Relaxed structures: TiN

Films of TiN with (001) faces were cut to different thicknesses. Each has the bulk's composition, and bare surfaces. The in-plane lattice was held at the bulk's, and all atoms relaxed.

The (001) surface of TiN (Fm-3m), 4.2 Å film, relaxed in PBEsol (GPAW):
4
Lattice="2.9772 0 0 0 2.9772 0 0 0 15.1031" pbc="T T F"
N 0 0 6.458
Ti 1.489 1.489 6.595
Ti 0 0 8.508
N 1.489 1.489 8.645
